NaSrBO3 (C2/m)

This crystal was derived from NaBaBO3 (C2/m) by replacing Ba by Sr.

Method
PBEsol: plane-wave DFT (Quantum ESPRESSO), gave the structure
G0W0@r2SCAN: many-body GW (VASP), at the PBEsol geometry
SevenNet-l3i5: machine-learned potential, relaxed for itself

Computing times, on virtual CPUs of a shared Intel Xeon server
Method | k-points | One run
PBEsol (Quantum ESPRESSO) | 5×5×4 | 4.3 min on 2 CPUs
r2SCAN (Quantum ESPRESSO) | 5×5×4 | 4.4 min on 8 CPUs
B1WC (VASP) | 3×3×2 | not given
HSE06 (Quantum ESPRESSO) | 3×3×2 | 5.5 min on 16 CPUs
G0W0@r2SCAN (VASP) | 4×4×3 | not given
QSGW (VASP) | 2×2×2 | not given
G0W0+BSE (VASP) | 5×5×4 | not given
SevenNet-l3i5 | n/a | 1.1 s on 1 CPU
One run is the wall time to compute the 12-atom cell from scratch, at fixed geometry with those k-points, plus any analysis of its bands, orbitals and charges, which differs between methods. The time of a method with +BSE in its name includes its semilocal bands and screening, but not the run whose gap it borrows.

The G0W0@r2SCAN gap is rough, as its basis and k-mesh aren't fully converged.

Properties
Property | PBEsol | G0W0@r2SCAN | SevenNet-l3i5
Band gap (eV) | 3.84 | 6.50 | n/a
Formation energy (eV/atom) | −2.602 | n/a | −2.542
Volume per atom (Å³) | 12.12 | n/a | 12.65
Bulk modulus (GPa) | 79 | n/a | 72
Shear modulus (GPa) | 36 | n/a | 32

In PBEsol the gap is nearly direct; the valence edge is mainly O p; the conduction edge is mainly Sr s, O s and Sr d. QSGW tends to overestimate gaps. The self-consistent QSGW in the program VASP gives a band gap of 7.81 eV. Excitons were added by the Bethe-Salpeter equation (G0W0+BSE, in VASP), on PBEsol bands moved rigidly to the gap of G0W0@r2SCAN. In tests, such excitons' binding energies lay up to 35% above those of published calculations. The ions are held still. In a polar crystal their screening weakens the real binding, at times severalfold if it is well under 1 eV. The equation's k-mesh and limited bands can put its refractive index 5% off, or 10% near the absorption edge. Too narrow a borrowed gap puts the excitons too low by as much, and an index too high. In G0W0+BSE, the lowest direct exciton's binding energy is 0.84 eV and the mean refractive index at 589 nm is 1.74. The binding energy counts from the smallest direct gap, and that exciton is dark or weak.

Stability
At 0 K, PBEsol in the program VASP finds no imaginary vibration at the zone centre.

Structure
The crystal is monoclinic (C2/m). Its primitive cell in POSCAR format:
NaSrBO3
1.0
4.567 -2.7055 -0.1649
4.567 2.7055 -0.1649
-1.1196 0 5.9239
B O Na Sr
2 6 2 2
Direct
0.3354 0.3354 0.7503
0.6646 0.6646 0.2497
0.2108 0.2108 0.8454
0.7892 0.7892 0.1546
0.8208 0.3832 0.3034
0.1792 0.6168 0.6966
0.6168 0.1792 0.6966
0.3832 0.8208 0.3034
0 0 0
0 0 0.5
0.3296 0.3296 0.2671
0.6704 0.6704 0.7329